Crystal record: BaZn2Ni (R-3m)

BaZn2Ni was modelled from BaIr2Ni (R-3m) by replacing Ir by Zn.

r2SCAN: meta-GGA DFT, gave the structure
HSE06: hybrid DFT, relaxed for itself

Computing times, on virtual CPUs of a shared AMD EPYC server
Method | k-points | One run
r2SCAN | 11×11×11 | 57 s on 1 CPU
r2SCAN+rVV10+SOC | 11×11×11 | 52 s on 2 CPUs
HSE06 | 9×9×9 | 35 s on 6 CPUs
HSE12s+SOC | 9×9×9 | 1.8 min on 16 CPUs
One run is the wall time to compute the 4-atom cell from scratch, at fixed geometry with those k-points, plus any analysis of its bands, orbitals and charges, which differs between methods.

The properties listed below are for a state with no moment on Ni. The plasma energy is the unscreened one, from the bands' slopes on the Fermi surface, which was sampled on a fine grid of its own, and not on the k-mesh. It is not the plasmon's energy, which is shifted by transitions between bands. Among metals that have been measured, Drude fits to optical data mostly come within 10% of such values for simple and noble metals. They are up to about 40% lower for transition metals and their compounds, and lower still for strongly correlated ones. The mean over directions is a root mean square, and can be far from the value in any one direction: here the values in the basal plane and along c differ by a factor of up to 2.2. The resistivity is only the part that phonons cause in a perfect, ordered crystal, by the Boltzmann equation with harmonic phonons and no thermal expansion. In tests, half of 74 compounds measured 1.1 to 2 times r2SCAN's value, or 1.2 to 2.1 times PBEsol's, in part from their defects. A quarter measured more, carbides often several times as much, and a few about a third less than was computed. The mean over directions is the inverse of the mean conductivity, and is near a polycrystal's value. HSE06 tends to make a metal's bands too wide and its moments too large, so a GGA is often nearer to measurement.

Method | Formation energy (eV/atom) | Volume per atom (Å³) | Resistivity from phonons at 300 K (mean over directions), in μΩ cm | Drude plasma energy (mean over directions), in eV
r2SCAN | −0.186 | 22.46 | 35.1 | 4.57
HSE06 | −0.163 | 23.14 | n/a | n/a

It has no band gap in r2SCAN. It has none in HSE06 or HSE12s+SOC either.

At 0 K, r2SCAN finds no imaginary vibration in a supercell of 256 atoms, though the machine-learned potential MACE-MPA-0 finds a vibration that is very soft or unstable.

Trigonal, R-3m (No. 166, hexagonal axes), with a = 4.240 Å, c = 17.313 Å
Ni 3b (0, 0, 1/2)
Ba 3a (0, 0, 0)
Zn 6c (0, 0, 0.1899)